Relaxed structures: MnFe2Co

In MnFe2Co, every Co atom was replaced by Pd or Pt. Each began in the structure of MnFe2Co, and the atoms and the lattice relaxed within its symmetry.

MnFe2Pt (P-6m2), spin-polarized, relaxed in WC (GPAW) (doubtful):
{"group": "P-6m2", "cell": {"a": 2.594, "c": 8.18}, "sites": [["Fe", "2h", "1/3", "2/3", 0.2309], ["Mn", "1e", "2/3", "1/3", 0], ["Pt", "1f", "2/3", "1/3", 0.5]]}

MnFe2Pt (P-6m2), spin-polarized, relaxed in r2SCAN (VASP) (doubtful):
{"group": "P-6m2", "cell": {"a": 2.704, "c": 8.733}, "sites": [["Fe", "2h", "1/3", "2/3", 0.2472], ["Mn", "1e", "2/3", "1/3", 0], ["Pt", "1f", "2/3", "1/3", 0.5]]}

MnFe2Pd (P-6m2), held on the lattice of MnFe2Co, spin-polarized, relaxed in PBE (VASP):
{"group": "P-6m2", "cell": {"a": 2.478, "c": 7.967}, "sites": [["Fe", "2h", "1/3", "2/3", 0.2304], ["Mn", "1e", "2/3", "1/3", 0], ["Pd", "1f", "2/3", "1/3", 0.5]]}
